Orthorhombic MnPd2Si from first principles

This crystal was derived from MnPd2Ge (Cmcm) by replacing Ge by Si.

The geometry is from PBEsol (VASP, 500 eV cutoff) under symmetry constraints. Single-point runs followed with r2SCAN (VASP) and MGGAC (VASP). Values from the machine-learned potential MACE-MPA-0 follow a separate relaxation.

Computing times, on virtual CPUs of a shared Intel Xeon server
Method | k-points | One run
PBEsol (VASP) | 12×12×5 | not given
r2SCAN (VASP) | 12×12×5 | not given
MGGAC (VASP) | 12×12×5 | not given
MACE-MPA-0 | n/a | under 1 s on 1 CPU
PBEsol+DMFT (w2dynamics) | 12×12×6 | 17 min on 8 CPUs
One run is the wall time to compute the 8-atom cell from scratch, at fixed geometry with those k-points, plus any analysis of its bands, orbitals and charges, which differs between methods. DMFT's k-points and times are for primitive cells, which can have fewer atoms, and one run covers its bands and all the iterations of its loop.

The formation energy's elemental references include antiferromagnetic fcc Mn. MGGAC is a meta-GGA whose exchange comes from a model hole and depends on the kinetic energy density alone. The density of states is a broadened average over interpolated bands, and can be 20% or more from the value at the Fermi level itself. Bulk MnPd2Si (MnPd2Si) was computed with parallel spins. At its relaxed geometry under PBEsol, one antiparallel start ends about 25 meV per magnetic atom higher, and no other order was tried.

The crystal is orthorhombic (Cmcm). Its primitive cell in POSCAR format:
MnPd2Si
1.0
1.6167 -4.9406 0
1.6167 4.9406 0
0 0 7.0812
Mn Si Pd
2 2 4
Direct
0.5387 0.4612 0.25
0.4612 0.5387 0.75
0.2527 0.7473 0.25
0.7473 0.2527 0.75
0.8661 0.1339 0.0488
0.1339 0.8661 0.9512
0.1339 0.8661 0.5488
0.8661 0.1339 0.4512

Property | Method and value
Formation energy (eV/atom) | PBEsol gives −0.455, MACE-MPA-0 gives −0.453
Spin moment per atom (μB) | PBEsol gives 1.01, r2SCAN gives 1.07, MGGAC gives 1.08
Volume per atom (Å³) | PBEsol gives 14.14, MACE-MPA-0 gives 14.68
Bulk modulus (GPa) | MACE-MPA-0 gives 125
Density of states within 0.4 eV of E_F (states/eV per atom) | PBEsol gives 0.42, r2SCAN gives 0.30, MGGAC gives 0.31

It has no band gap in PBEsol, and the states at the Fermi level are mainly Pd d and Mn d. Dynamical mean-field theory (PBEsol+DMFT in w2dynamics; U = 6 eV and J = 0.76 eV on Mn d; U = 5.1 eV and J = 0.7 eV on Pd d) describes the paramagnet at 600 K. Such results depend on U and J. The paramagnet is a metal whose carriers scatter strongly off the large moments of Mn, so no mass enhancement is given. It has unscreened d moments of up to 3.7 μB.

At 0 K, MACE-MPA-0 finds no imaginary vibration in a supercell of 64 atoms.